Relaxed structures: MoReSn2S8

One point defect at a time was put into MoReSn2S8: S vacancy (site 7 of 8); Sn vacancy (site 1 of 2); S-on-Sn antisite (site 2 of 2). The perfect cell has 36 atoms. Its lattice was held, and the atoms relaxed.

A neutral S vacancy (site 7 of 8) in MoReSn2S8 (P3m1), 36-atom cell, relaxed in PBE+D3(BJ) (VASP):
{"group": "P31m", "cell": {"a": 5.875, "c": 23.578}, "sites": [["Mo", "3c", 0, 0.6667, 0.3729], ["Re", "1a", 0, 0, 0.1261], ["Re", "2b", "1/3", "2/3", 0.1259], ["S", "1a", 0, 0, 0.3098], ["S", "1a", 0, 0, 0.4362], ["S", "1a", 0, 0, 0.7952], ["S", "2b", "1/3", "2/3", 0.3098], ["S", "2b", "1/3", "2/3", 0.4363], ["S", "2b", "1/3", "2/3", 0.8067], ["S", "2b", "1/3", "2/3", 0.948], ["S", "3c", 0, 0.6643, 0.6965], ["S", "3c", 0, 0.6665, 0.186], ["S", "3c", 0, 0.6671, 0.0657], ["S", "3c", 0, 0.67, 0.5566], ["Sn", "1a", 0, 0, 0.6278], ["Sn", "2b", "1/3", "2/3", 0.6255], ["Sn", "3c", 0, 0.68, 0.873]]}

A neutral Sn vacancy (site 1 of 2) in MoReSn2S8 (P3m1), 36-atom cell, relaxed in PBE+D3(BJ) (VASP):
{"group": "P31m", "cell": {"a": 5.875, "c": 23.578}, "sites": [["Mo", "3c", 0, 0.6666, 0.3761], ["Re", "1a", 0, 0, 0.1244], ["Re", "2b", "1/3", "2/3", 0.1244], ["S", "1a", 0, 0, 0.3127], ["S", "1a", 0, 0, 0.4392], ["S", "1a", 0, 0, 0.8021], ["S", "1a", 0, 0, 0.9424], ["S", "2b", "1/3", "2/3", 0.3129], ["S", "2b", "1/3", "2/3", 0.4399], ["S", "2b", "1/3", "2/3", 0.8], ["S", "2b", "1/3", "2/3", 0.9409], ["S", "3c", 0, 0.6667, 0.0639], ["S", "3c", 0, 0.6667, 0.1845], ["S", "3c", 0, 0.6892, 0.6958], ["S", "3c", 0, 0.6985, 0.5629], ["Sn", "2b", "1/3", "2/3", 0.6282], ["Sn", "3c", 0, 0.6673, 0.871]]}

A neutral S-on-Sn antisite (site 2 of 2) in MoReSn2S8 (P3m1), 36-atom cell, relaxed in PBE+D3(BJ) (VASP):
{"group": "P31m", "cell": {"a": 5.875, "c": 23.578}, "sites": [["Mo", "1a", 0, 0, 0.3722], ["Mo", "2b", "1/3", "2/3", 0.3722], ["Re", "3c", 0, 0.3338, 0.1289], ["S", "1a", 0, 0, 0.0691], ["S", "1a", 0, 0, 0.1889], ["S", "1a", 0, 0, 0.551], ["S", "1a", 0, 0, 0.6901], ["S", "1a", 0, 0, 0.8392], ["S", "2b", "1/3", "2/3", 0.0684], ["S", "2b", "1/3", "2/3", 0.1888], ["S", "2b", "1/3", "2/3", 0.5514], ["S", "2b", "1/3", "2/3", 0.6906], ["S", "3c", 0, 0.3036, 0.9518], ["S", "3c", 0, 0.3231, 0.8051], ["S", "3c", 0, 0.3333, 0.3093], ["S", "3c", 0, 0.3333, 0.4354], ["Sn", "2b", "1/3", "2/3", 0.8966], ["Sn", "3c", 0, 0.3332, 0.6208]]}
